Relaxed structures: CdMgSSe

In CdMgSSe, a fraction x of the Mg atoms was replaced by Hg. Every composition used one cell of 16 atoms with 4 of these sites, and the atoms and the lattice relaxed.

Cd2MgHgS2Se2 (Pm), relaxed in PBEsol (VASP):
{"group": "Pm", "cell": {"a": 6.853, "b": 4.211, "c": 7.234, "beta": 90.0}, "sites": [["Cd", "1a", 0.9919, 0, 0.6649], ["Cd", "1b", 0.9891, 0.5, 0.168], ["Hg", "1a", 0.508, 0, 0.9975], ["Mg", "1b", 0.5148, 0.5, 0.5034], ["S", "1a", 0.8815, 0, 0.9999], ["S", "1b", 0.8709, 0.5, 0.5021], ["Se", "1a", 0.3775, 0, 0.6547], ["Se", "1b", 0.3744, 0.5, 0.1762]]}
